Computed properties of AlInSi2S6 (P312)

This crystal was derived from InSiS3 (P-31m) by replacing 50% of the In by Al in an ordered pattern.

How was it computed?
Structure relaxed by HSE06+D3 in the program VASP. Relaxed separately: r2SCAN+D3(BJ) (VASP) and the machine-learned potential PET-OMAD-S+D3(BJ).

Computing times, on virtual CPUs of a shared Intel Xeon server
Method | k-points | One run
HSE06+D3 (VASP) | 2×2×2 | not given
r2SCAN+D3(BJ) (VASP) | 5×5×4 | not given
r2SCAN (GPAW) | 5×5×4 | 6.4 min on 2 CPUs
HLE17 (VASP) | 5×5×4 | not given
DD-r2SCANH (VASP) | 3×3×2 | not given
PET-OMAD-S+D3(BJ) | n/a | under 1 s on 1 CPU
One run is the wall time to compute the 10-atom cell from scratch, at fixed geometry with those k-points, plus any analysis of its bands, orbitals and charges, which differs between methods. One run of DD-r2SCANH (VASP) leaves out the run for its permittivity. Semilocal runs correct the energies, forces and stresses of HSE06+D3 (VASP) for a coarse k-mesh, and a single run's time leaves them out.

The formation energy's elemental references include the S8 molecule. HSE06+D3 (VASP): In tests on layered crystals, this functional mostly had a layer's own lattice within 1%, but put the layers 2 to 3% too far apart. The HSE06+D3 k-mesh is coarse, which can put its gap about 0.1 eV off.

Where are the atoms?
The crystal is trigonal (P312). Its primitive cell in POSCAR format:
AlInSi2S6
1.0
5.2388 3.0246 0
-5.2388 3.0246 0
0 0 6.6435
Si S Al In
2 6 1 1
Direct
0 0 0.167
0 0 0.833
0.3304 0.9769 0.2412
0.6465 0.9769 0.7588
0.0231 0.3535 0.2412
0.0231 0.6696 0.7588
0.6465 0.6696 0.2412
0.3304 0.3535 0.7588
0.3333 0.6667 0
0.6667 0.3333 0

What does the calculation predict?
Property | Method and value
Band gap (eV) | HSE06+D3 gives 2.74, r2SCAN+D3(BJ) gives 2.04
Formation energy (eV/atom) | r2SCAN+D3(BJ) gives −0.881, PET-OMAD-S+D3(BJ) gives −0.834
Volume per atom (Å³) | HSE06+D3 gives 21.05, r2SCAN+D3(BJ) gives 20.57, PET-OMAD-S+D3(BJ) gives 19.26
Bulk modulus (GPa) | HSE06+D3 gives 31, r2SCAN+D3(BJ) gives 40, PET-OMAD-S+D3(BJ) gives 36

In HSE06+D3 the gap is indirect; the conduction edge is mainly In s, S s and S p.

What is known of its stability?
At 0 K, rev-vdW-DF2 in the program VASP finds no imaginary vibration at the zone centre. Its HSE06+D3 energy of mixing from InSiS3 and AlSiS3 in the P-31m structure is +8 meV/atom.